Relaxed structures: In2Ga2NSb3

In In2Ga2NSb3, one N atom in 4 was replaced by C or S. All runs used one cell of 32 atoms, in which the atoms and the lattice relaxed.

In2Ga2NSb3 (C2), relaxed in r2SCAN:
{"group": "C2", "cell": {"a": 12.87, "b": 6.002, "c": 5.988, "beta": 116.41}, "sites": [["Ga", "4c", 0.1042, 0.6718, 0.9085], ["In", "4c", 0.1109, 0.0732, 0.3176], ["N", "2a", 0, 0.8502, 0], ["Sb", "2b", 0, 0.4031, 0.5], ["Sb", "4c", 0.2495, 0.3783, 0.222]]}

In2Ga2NSb3 (C2), relaxed in PBEsol:
{"group": "C2", "cell": {"a": 12.797, "b": 5.984, "c": 5.967, "beta": 116.62}, "sites": [["Ga", "4c", 0.104, 0.6721, 0.9091], ["In", "4c", 0.1108, 0.0732, 0.3183], ["N", "2a", 0, 0.8517, 0], ["Sb", "2b", 0, 0.4033, 0.5], ["Sb", "4c", 0.2493, 0.3772, 0.221]]}

C substituting for N in In2Ga2NSb3 (C2), 1 in 4, relaxed in r2SCAN:
32
Lattice="2.6324 5.9901 -5.3675 -2.6324 5.9901 5.3675 12.972 0 -0.0946" pbc="T T T"
Sb 11.791 5.239 -4.267
In 3.197 6.451 -3.664
Sb 14.244 8.407 -2.792
Sb 7.757 5.397 -2.735
In 12.345 6.431 -1.793
In 5.887 3.425 -1.721
In 5.9 9.443 -1.748
Sb 10.336 2.245 -1.261
Sb 3.826 5.255 -1.221
Sb 10.311 8.264 -1.249
Ga 8.085 1.038 -0.545
Ga 1.595 4.039 -0.488
Ga 8.071 7.021 -0.55
Ga 1.573 10.007 -0.515
C 6.486 2.094 -0.047
N 0 5.096 0
N 6.486 8.09 -0.047
N 0 11.084 0
Ga 11.377 4.039 0.394
Ga 11.399 10.007 0.42
Ga 4.887 1.038 0.45
Ga 4.901 7.021 0.455
Sb 9.146 5.255 1.126
Sb 2.636 2.245 1.166
Sb 2.661 8.264 1.155
In 7.085 3.425 1.627
In 0.627 6.431 1.699
In 7.072 9.443 1.653
Sb 5.215 5.397 2.64
Sb -1.272 8.407 2.697
In 9.775 6.451 3.569
Sb 1.181 5.239 4.173

C substituting for N in In2Ga2NSb3 (C2), 1 in 4, relaxed in PBEsol:
32
Lattice="2.6297 5.9662 -5.3388 -2.6297 5.9662 5.3388 12.9144 0 -0.1156" pbc="T T T"
Sb 11.745 5.208 -4.269
In 3.18 6.43 -3.641
Sb 14.174 8.375 -2.802
Sb 7.722 5.376 -2.733
In 12.289 6.403 -1.808
In 5.882 9.406 -1.752
In 5.863 3.409 -1.725
Sb 10.291 2.227 -1.264
Sb 10.264 8.226 -1.251
Sb 3.811 5.227 -1.215
Ga 8.031 6.993 -0.556
Ga 8.045 1.035 -0.55
Ga 1.586 4.027 -0.481
Ga 1.559 9.968 -0.514
C 6.457 2.095 -0.058
N 6.457 8.066 -0.058
N 0 5.085 0
N 0 11.051 0
Ga 4.869 1.035 0.434
Ga 11.328 4.027 0.366
Ga 4.884 6.993 0.441
Ga 11.355 9.968 0.399
Sb 2.624 2.227 1.149
Sb 9.103 5.227 1.1
Sb 2.65 8.226 1.135
In 7.052 3.409 1.61
In 7.032 9.406 1.636
In 0.625 6.403 1.693
Sb 5.193 5.376 2.617
Sb -1.26 8.375 2.686
In 9.734 6.43 3.526
Sb 1.169 5.208 4.154

S substituting for N in In2Ga2NSb3 (C2), 1 in 4, relaxed in r2SCAN:
32
Lattice="2.6566 6.0746 -5.4462 -2.6566 6.0746 5.4462 13.0632 0 -0.1098" pbc="T T T"
Sb 11.922 5.248 -4.263
In 3.147 6.543 -3.736
Sb 14.301 8.522 -2.866
Sb 7.923 5.485 -2.743
In 5.805 3.721 -2.052
In 12.461 6.514 -1.813
In 5.939 9.55 -1.742
Sb 10.516 2.326 -1.354
Sb 3.781 5.41 -1.234
Sb 10.42 8.345 -1.204
Ga 8.483 0.839 -0.67
Ga 1.546 10.116 -0.565
Ga 1.586 4.081 -0.514
Ga 8.128 7.139 -0.549
S 6.532 2.141 -0.055
N 6.532 8.194 -0.055
N 0 5.156 0
N 0 11.222 0
Ga 11.477 4.081 0.404
Ga 4.936 7.139 0.439
Ga 11.517 10.116 0.455
Ga 4.58 0.839 0.56
Sb 9.282 5.41 1.125
Sb 2.643 8.345 1.094
Sb 2.548 2.326 1.244
In 7.124 9.55 1.632
In 0.602 6.514 1.703
In 7.258 3.721 1.942
Sb 5.14 5.485 2.634
Sb -1.238 8.522 2.756
In 9.917 6.543 3.626
Sb 1.141 5.248 4.153

S substituting for N in In2Ga2NSb3 (C2), 1 in 4, relaxed in PBEsol:
32
Lattice="2.651 6.0519 -5.424 -2.651 6.0519 5.424 12.9825 0 -0.1353" pbc="T T T"
Sb 11.858 5.221 -4.264
In 3.132 6.518 -3.721
Sb 14.212 8.49 -2.881
Sb 7.893 5.464 -2.738
In 5.777 3.705 -2.055
In 12.387 6.487 -1.829
In 5.905 9.512 -1.748
Sb 10.455 2.314 -1.365
Sb 3.757 5.387 -1.233
Sb 10.359 8.309 -1.211
Ga 8.422 0.838 -0.681
Ga 8.076 7.114 -0.557
Ga 1.532 10.08 -0.563
Ga 1.575 4.066 -0.512
S 6.491 2.14 -0.068
N 6.491 8.172 -0.068
N 0 5.144 0
N 0 11.191 0
Ga 11.407 4.066 0.377
Ga 4.906 7.114 0.422
Ga 11.45 10.08 0.428
Ga 4.561 0.838 0.545
Sb 9.226 5.387 1.098
Sb 2.623 8.309 1.076
Sb 2.527 2.314 1.23
In 7.078 9.512 1.613
In 0.596 6.487 1.694
In 7.206 3.705 1.92
Sb 5.089 5.464 2.603
Sb -1.23 8.49 2.746
In 9.851 6.518 3.586
Sb 1.124 5.221 4.129
